Relaxed structures: CaLi2

In CaLi2, one Ca atom in 8 was replaced by Na, Ba or La. All runs used one cell of 24 atoms, in which the atoms and the lattice relaxed.

Na substituting for Ca in CaLi2 (I41/amd), 1 in 8, relaxed in PBEsol (Quantum ESPRESSO):
{"group": "I-42m", "cell": {"a": 8.651, "c": 17.316}, "sites": [["Ca", "2b", 0, 0, 0.5], ["Ca", "4d", 0, 0.5, 0.25], ["Ca", "8i", 0.2467, 0.2467, 0.8767], ["Li", "8i", 0.1249, 0.1249, 0.6871], ["Li", "8i", 0.1259, 0.1259, 0.1888], ["Li", "16j", 0.1236, 0.3744, 0.5629], ["Na", "2a", 0, 0, 0]]}

Ba substituting for Ca in CaLi2 (I41/amd), 1 in 8, relaxed in PBEsol (Quantum ESPRESSO):
{"group": "I-42m", "cell": {"a": 8.746, "c": 17.528}, "sites": [["Ba", "2a", 0, 0, 0], ["Ca", "2b", 0, 0, 0.5], ["Ca", "4d", 0, 0.5, 0.25], ["Ca", "8i", 0.2462, 0.2462, 0.3724], ["Li", "8i", 0.1246, 0.1246, 0.6888], ["Li", "8i", 0.1274, 0.1274, 0.1905], ["Li", "16j", 0.1167, 0.3709, 0.5641]]}

La substituting for Ca in CaLi2 (I41/amd), 1 in 8, relaxed in PBEsol (Quantum ESPRESSO):
{"group": "I-42m", "cell": {"a": 8.602, "c": 17.494}, "sites": [["Ca", "2b", 0, 0, 0.5], ["Ca", "4d", 0, 0.5, 0.25], ["Ca", "8i", 0.2477, 0.2477, 0.8757], ["La", "2a", 0, 0, 0], ["Li", "8i", 0.1243, 0.1243, 0.6874], ["Li", "8i", 0.1249, 0.1249, 0.187], ["Li", "16j", 0.1248, 0.3744, 0.0619]]}
